BiMnCo2O6 (Cmcm)

The starting structure is that of Mg2BiVO6 (Cmcm), with V replaced by Mn, and Mg replaced by Co.

Method
VASP relaxed the atoms and the lattice in PBE+U, with PBE PAW potentials (O, Mn_pv, Co, Bi), a 520 eV cutoff, Gaussian smearing of 0.05 eV, U = 3.9 eV on Mn d, U = 3.32 eV on Co d and 4×4×4 k-points along the computed cell's own vectors. r2SCAN was run once at that geometry, with no U, from the same starting spins. The spins are collinear and spin–orbit coupling is left out, so no moment has an orbital part. An atom's moment is the part within a sphere round it, so the atoms' moments needn't add up to the cell's. In a test, such moments on V to Ni lay typically 0.2 to 0.4 μB from measured ordered moments. In a test, a search of spin orders like the one below ended with antiparallel spins for three in four known antiferromagnets, and with parallel ones for seven in eight ferromagnets.

Computing times, on virtual CPUs of a shared Intel Xeon server
Method | k-points | Work | Runs | Total CPU time
PBE+U (VASP) | 4×4×4 | 1 cell of 20 atoms, relaxed | 15 | 8.4 h
r2SCAN (VASP) | 4×4×4 | 1 cell of 20 atoms, fixed geometry | 1 | 59 min
A total includes any relaxation, mostly from another method's geometry, and further runs for band edges, spin states, other properties or references, whose cells and meshes can differ.

The PBE+U formation energy is against the pure elements, each relaxed by the same method but with no U on Mn or Co. It includes the fitted corrections of Wang et al. (2021) that the Materials Project uses: −0.687 eV for each O, −1.668 eV for each Mn and −1.638 eV for each Co. In a test on known compounds, such values lay typically 0.05 eV per atom from measured enthalpies, and over 0.18 in one case of ten. It doesn't show whether the crystal is stable against other compounds.

Structure
The crystal is orthorhombic, Cmcm (No. 63), with a = 7.956 Å, b = 12.333 Å, c = 5.460 Å. These and the sites are of the conventional cell, and the computed one has 20 atoms.

Element | Site | Position | Spin moment in PBE+U (μB) | Spin moment in r2SCAN (μB)
O | 8g | 0.3207, 0.2728, 1/4 | 0.06 | 0.05
O | 8f | 0, 0.3799, 0.0147 | 0.08 | 0.07
O | 8e | 0.1695, 0, 0 | 0.07 | 0.09
Mn | 4c | 0, 0.6980, 1/4 | −1.91 | −1.79
Co | 8g | 0.1936, 0.4081, 1/4 | 2.72 | 2.67
Bi | 4c | 0, 0.0958, 1/4 | 0.01 | 0.00

Results
Net spin moment of the 20-atom cell: PBE+U gives 8.00 μB, r2SCAN gives 8.00 μB
Formation energy: PBE+U gives −1.418 eV/atom
Volume: PBE+U gives 13.39 Å³ per atom

In PBE+U the state given has antiparallel spins that don't cancel, and a gap at the computed k-points. Its spins started with sizes of 5 μB on Mn and 4 μB on Co. The crystal was first relaxed from a start with parallel spins, and two other patterns of signs were then tried at that geometry. The lower lay 28 meV per atom of Co or Mn below the first state, so it was relaxed in its turn and is the one given. The first had parallel spins, with a net moment of 16.00 μB for this cell. An order that wasn't tried may lie lower. The same was done from low starting moments on Co, which ended 117 meV per atom higher, with up to 0.8 μB on Co. The relaxation kept the symmetry of the atoms and their starting spins. Any distortions of under 0.02 Å were then averaged out.